Crystal record: Ba4Fe (Pm-3m)

This crystal was built from Ba4Ni (Pm-3m) by replacing Ni by Fe.

Structure relaxed by r2SCAN in our DFT code. Relaxed separately: the hybrid HSE06 (our DFT code) and PBEsol (our DFT code).

Computing times, on virtual CPUs of a shared AMD EPYC server
Method | k-points | One run
r2SCAN (our DFT code) | 6×6×6 | 1.9 min on 1 CPU
PBEsol (our DFT code) | 6×6×6 | 62 s on 1 CPU
r2SCAN+SOC (VASP) | 6×6×6 | not given
MS-B86bl (VASP) | 6×6×6 | not given
HISS (our DFT code) | 5×5×5 | 69 s on 6 CPUs
HSE06 (our DFT code) | 5×5×5 | 90 s on 6 CPUs
One run is the wall time to compute the 5-atom cell from scratch, at fixed geometry with those k-points, plus any analysis of its bands, orbitals and charges, which differs between methods.

r2SCAN tends to overstate a metal's moments. HSE06 tends to make a metal's bands too wide and its moments too large, so a GGA is often nearer to measurement. The density of states is a broadened average over interpolated bands, and can be 20% or more from the value at the Fermi level itself. Bulk Ba4Fe was computed with parallel spins. At its relaxed geometry under PBEsol, the lower of two antiparallel starts ends within 15 meV per magnetic atom, so the true order is left open. That test may not hold for r2SCAN, which finds much larger moments.

The crystal is cubic (Pm-3m). Its primitive cell in extended XYZ format, in Å:
5
Lattice="6.5317 0 0 0 6.5317 0 0 0 6.5317" pbc="T T T"
Fe 3.266 3.266 3.266
Ba 0 0 0
Ba 0 3.266 3.266
Ba 3.266 0 3.266
Ba 3.266 3.266 0

Formation energy (eV/atom): r2SCAN gives 0.288, HSE06 gives 0.272, PBEsol gives 0.364
Spin moment per atom (μB): r2SCAN gives 0.45, HSE06 gives 0.50, PBEsol gives 0.37
Volume per atom (Å³): r2SCAN gives 55.73, HSE06 gives 56.23, PBEsol gives 46.84
Bulk modulus (GPa): r2SCAN gives 12, PBEsol gives 8
Density of states at E_F (states/eV per atom): r2SCAN gives 0.72, HSE06 gives 0.58, PBEsol gives 1.31
Shear modulus (GPa): r2SCAN gives 7, PBEsol gives 9

It has no band gap in r2SCAN, and the states at the Fermi level are mainly Ba s and Ba d. It has none in HISS or HSE06 either.

At 0 K, PBEsol finds no imaginary vibration at the zone centre, though the hybrid HISS in our DFT code finds it unstable against strain. In r2SCAN it is unstable against its elements.